Relaxed structures: Sn3Ge4Si3

In Sn3Ge4Si3, one Sn atom in 9 (site 2 of 3) was replaced by B, Ga or Sb. All runs used one cell of 30 atoms, in which the atoms and the lattice relaxed.

B substituting for Sn (site 2 of 3) in Sn3Ge4Si3 (Imm2), 1 in 9, relaxed in r2SCAN:
30
Lattice="4.0706 4.0859 0 8.143 -4.0877 0 -2.0353 -2.0429 -14.5171" pbc="T T T"
Sn 2.036 -2.044 -14.472
Si 6.107 -4.087 -13.145
Si 2.383 -0.004 -12.885
Si 5.759 0.003 -12.885
Sn 3.99 -4.023 -11.654
Sn 0.082 -0.065 -11.654
B 4.071 -0.001 -11.676
Ge 4.066 -1.708 -10.391
Ge 4.076 1.707 -10.391
Ge 8.143 -2.044 -10.106
Sn 2.036 -2.044 -8.727
Sn 6.014 -2.001 -8.638
Sn 2.128 2 -8.638
Si 6.107 -4.087 -7.119
Si 2.016 -0.036 -7.085
Si 6.126 0.034 -7.085
Ge 8.13 -4.071 -5.756
Ge 8.155 -0.018 -5.756
Ge 4.071 -0.001 -5.748
Ge 4.088 -2.063 -4.345
Ge 8.143 -2.044 -4.343
Ge 4.054 2.062 -4.345
Ge 6.121 -2.061 -2.927
Ge 10.165 -2.028 -2.927
Ge 6.107 2.042 -2.932
Si 2.074 0.024 -1.609
Si 6.069 -0.025 -1.609
Si 10.178 -0.002 -1.566
Sn 8.093 0.081 -0.041
Sn 4.12 4.003 -0.041

B substituting for Sn (site 2 of 3) in Sn3Ge4Si3 (Imm2), 1 in 9, relaxed in PBEsol:
30
Lattice="4.061 4.0769 0 8.1221 -4.0769 0 -2.0305 -2.0384 -14.4816" pbc="T T T"
Sn 2.031 -2.038 -14.427
Si 6.092 -4.077 -13.116
Si 2.386 -0.004 -12.846
Si 5.736 0.004 -12.846
Sn 3.977 -4.014 -11.629
Sn 0.084 -0.063 -11.629
B 4.061 0 -11.647
Ge 4.056 -1.697 -10.378
Ge 4.066 1.697 -10.378
Ge 8.122 -2.038 -10.076
Sn 2.031 -2.038 -8.716
Sn 5.988 -1.993 -8.619
Sn 2.134 1.993 -8.619
Si 6.092 -4.077 -7.108
Si 2.012 -0.04 -7.071
Si 6.111 0.04 -7.071
Ge 8.109 -4.059 -5.745
Ge 4.061 0 -5.735
Ge 8.136 -0.018 -5.745
Ge 4.079 -2.06 -4.334
Ge 8.122 -2.038 -4.331
Ge 4.043 2.059 -4.334
Ge 6.106 -2.058 -2.915
Ge 10.138 -2.019 -2.915
Ge 6.092 2.038 -2.922
Si 2.073 0.025 -1.602
Si 6.049 -0.025 -1.602
Si 10.153 0 -1.553
Sn 8.069 0.089 -0.038
Sn 4.114 3.988 -0.038

B substituting for Sn (site 2 of 3) in Sn3Ge4Si3 (Imm2), 1 in 9, relaxed in HSE06:
30
Lattice="4.0661 4.0905 0 8.1255 -4.0838 0 -2.0331 -2.0453 -14.5266" pbc="T T T"
Sn 2.031 -2.043 -14.477
Si 6.094 -4.085 -13.157
Si 2.382 -0.002 -12.898
Si 5.746 0.007 -12.898
Sn 3.979 -4.021 -11.666
Sn 0.083 -0.065 -11.666
B 4.064 0.002 -11.679
Ge 4.058 -1.708 -10.408
Ge 4.07 1.712 -10.408
Ge 8.127 -2.04 -10.123
Sn 2.031 -2.043 -8.73
Sn 6.001 -1.999 -8.642
Sn 2.127 2.003 -8.642
Si 6.094 -4.085 -7.129
Si 2.014 -0.033 -7.096
Si 6.114 0.038 -7.096
Ge 8.113 -4.067 -5.761
Ge 4.064 0.002 -5.752
Ge 8.14 -0.012 -5.761
Ge 4.078 -2.061 -4.345
Ge 8.127 -2.04 -4.344
Ge 4.049 2.065 -4.345
Ge 6.108 -2.059 -2.924
Ge 10.145 -2.02 -2.924
Ge 6.097 2.048 -2.927
Si 2.071 0.027 -1.603
Si 6.057 -0.022 -1.603
Si 10.16 0.006 -1.558
Sn 8.077 0.087 -0.038
Sn 4.117 4.008 -0.038

Ga substituting for Sn (site 2 of 3) in Sn3Ge4Si3 (Imm2), 1 in 9, relaxed in r2SCAN:
30
Lattice="4.1197 4.1221 0 8.2414 -4.1241 0 -2.0598 -2.0611 -14.7177" pbc="T T T"
Si 6.181 -4.124 -13.332
Si 2.165 -0.005 -13.262
Si 6.075 0.003 -13.262
Sn 4.093 -4.091 -11.806
Sn 0.028 -0.032 -11.806
Ga 4.12 -0.001 -11.843
Ge 4.115 -1.928 -10.325
Ge 4.126 1.927 -10.325
Ge 8.241 -2.063 -10.235
Sn 2.061 -2.062 -8.713
Sn 6.144 -2.057 -8.688
Sn 2.097 2.056 -8.688
Si 6.181 -4.124 -7.133
Si 2.055 -0.009 -7.133
Si 6.186 0.007 -7.133
Ge 8.24 -4.121 -5.804
Ge 4.12 -0.001 -5.807
Ge 8.242 -0.005 -5.804
Ge 4.123 -2.064 -4.405
Ge 8.241 -2.063 -4.403
Ge 4.117 2.063 -4.405
Ge 6.183 -2.064 -3.003
Ge 10.299 -2.062 -3.003
Ge 6.18 2.06 -3.003
Si 2.067 0.004 -1.679
Si 6.173 -0.005 -1.679
Si 10.301 -0.002 -1.677
Sn 4.12 -0.001 -0.098
Sn 8.236 0.027 -0.118
Sn 4.124 4.094 -0.118

Ga substituting for Sn (site 2 of 3) in Sn3Ge4Si3 (Imm2), 1 in 9, relaxed in PBEsol:
30
Lattice="4.1116 4.1134 0 8.2253 -4.1154 0 -2.0558 -2.0567 -14.686" pbc="T T T"
Si 6.169 -4.115 -13.303
Si 2.16 -0.005 -13.233
Si 6.064 0.004 -13.233
Sn 4.085 -4.082 -11.782
Sn 0.027 -0.033 -11.782
Ga 4.112 -0.001 -11.826
Ge 4.106 -1.918 -10.307
Ge 4.119 1.917 -10.307
Ge 8.225 -2.058 -10.213
Sn 2.056 -2.057 -8.694
Sn 6.129 -2.053 -8.668
Sn 2.095 2.052 -8.668
Si 6.169 -4.115 -7.117
Si 2.051 -0.009 -7.118
Si 6.174 0.008 -7.118
Ge 8.224 -4.112 -5.791
Ge 4.112 -0.001 -5.796
Ge 8.226 -0.005 -5.791
Ge 4.116 -2.059 -4.395
Ge 8.225 -2.058 -4.392
Ge 4.109 2.058 -4.395
Ge 6.171 -2.059 -2.994
Ge 10.279 -2.058 -2.994
Ge 6.168 2.056 -2.994
Si 2.063 0.003 -1.673
Si 6.162 -0.004 -1.673
Si 10.281 -0.002 -1.673
Sn 4.112 -0.001 -0.098
Sn 8.221 0.028 -0.118
Sn 4.115 4.084 -0.118

Ga substituting for Sn (site 2 of 3) in Sn3Ge4Si3 (Imm2), 1 in 9, relaxed in HSE06:
30
Lattice="4.131 4.1136 0 8.2589 -4.1105 0 -2.0655 -2.0568 -14.732" pbc="T T T"
Si 6.194 -4.111 -13.342
Si 2.16 -0.004 -13.278
Si 6.1 0.006 -13.278
Ga 4.13 0.001 -11.875
Sn 4.103 -4.079 -11.83
Sn 0.026 -0.032 -11.83
Ge 4.124 -1.924 -10.321
Ge 4.136 1.926 -10.321
Ge 8.259 -2.054 -10.24
Sn 2.064 -2.056 -8.721
Sn 6.161 -2.05 -8.698
Sn 2.099 2.052 -8.698
Si 6.194 -4.111 -7.139
Si 2.059 -0.007 -7.139
Si 6.201 0.009 -7.139
Ge 8.257 -4.108 -5.81
Ge 4.13 0.001 -5.815
Ge 8.262 -0.001 -5.81
Ge 4.132 -2.056 -4.405
Ge 8.259 -2.054 -4.403
Ge 4.128 2.058 -4.405
Ge 6.197 -2.055 -3.003
Ge 10.322 -2.054 -3.003
Ge 6.195 2.058 -3.004
Si 2.071 0.003 -1.672
Si 6.189 -0.001 -1.672
Si 10.325 0.003 -1.673
Sn 0.002 -0.027 -0.124
Sn 4.13 0.001 -0.107
Sn 8.258 0.029 -0.124

Sb substituting for Sn (site 2 of 3) in Sn3Ge4Si3 (Imm2), 1 in 9, relaxed in r2SCAN:
30
Lattice="4.1606 4.1605 0 8.3161 -4.1555 0 -2.0803 -2.0803 -14.7671" pbc="T T T"
Si 6.237 -4.156 -13.404
Si 2.07 0.005 -13.417
Si 6.248 -0.002 -13.417
Sn 4.159 -4.169 -11.865
Sn 8.314 -4.144 -11.865
Sb 4.159 0.002 -11.862
Ge 8.317 -2.076 -10.253
Ge 4.161 -2.11 -10.239
Ge -0.004 -2.047 -10.239
Sn 6.252 -2.069 -8.651
Sn 10.381 -2.083 -8.651
Sn 2.079 -2.079 -8.643
Si 6.237 -4.156 -7.127
Si 2.075 0.002 -7.113
Si 6.242 0.002 -7.113
Ge 8.313 -4.155 -5.805
Ge 4.159 0.002 -5.803
Ge 8.321 0.003 -5.805
Ge 4.16 -2.08 -4.418
Ge 8.317 -2.076 -4.42
Ge 4.158 2.083 -4.418
Ge 6.239 -2.081 -3.036
Ge 10.395 -2.071 -3.036
Ge 6.239 2.082 -3.036
Si 2.081 0.006 -1.727
Si 6.237 -0.003 -1.727
Si 10.397 0.004 -1.715
Sn 8.326 -4.143 -0.184
Sn 4.159 0.002 -0.185
Sn 8.308 -0.01 -0.184

Sb substituting for Sn (site 2 of 3) in Sn3Ge4Si3 (Imm2), 1 in 9, relaxed in PBEsol:
30
Lattice="4.1533 4.1515 0 8.3018 -4.1465 0 -2.0767 -2.0757 -14.7257" pbc="T T T"
Si 6.226 -4.147 -13.371
Si 2.067 0.006 -13.38
Si 6.236 -0.003 -13.38
Sn 4.152 -4.162 -11.836
Sn 8.3 -4.133 -11.836
Sb 4.152 0.002 -11.826
Ge 4.154 -2.109 -10.21
Ge 8.303 -2.072 -10.222
Ge -0.004 -2.04 -10.21
Sn 2.075 -2.074 -8.619
Sn 6.241 -2.063 -8.624
Sn 10.364 -2.08 -8.624
Si 6.226 -4.147 -7.105
Si 2.072 0.001 -7.09
Si 6.232 0.002 -7.09
Ge 8.298 -4.145 -5.789
Ge 4.152 0.002 -5.785
Ge 8.307 0.002 -5.789
Ge 4.153 -2.077 -4.404
Ge 8.303 -2.072 -4.406
Ge 4.15 2.08 -4.404
Ge 6.229 -2.078 -3.027
Ge 10.376 -2.066 -3.027
Ge 6.228 2.077 -3.027
Si 2.079 0.007 -1.724
Si 6.225 -0.003 -1.724
Si 10.379 0.004 -1.709
Sn 0.012 0.012 -0.186
Sn 4.152 0.002 -0.184
Sn 8.292 -0.009 -0.186
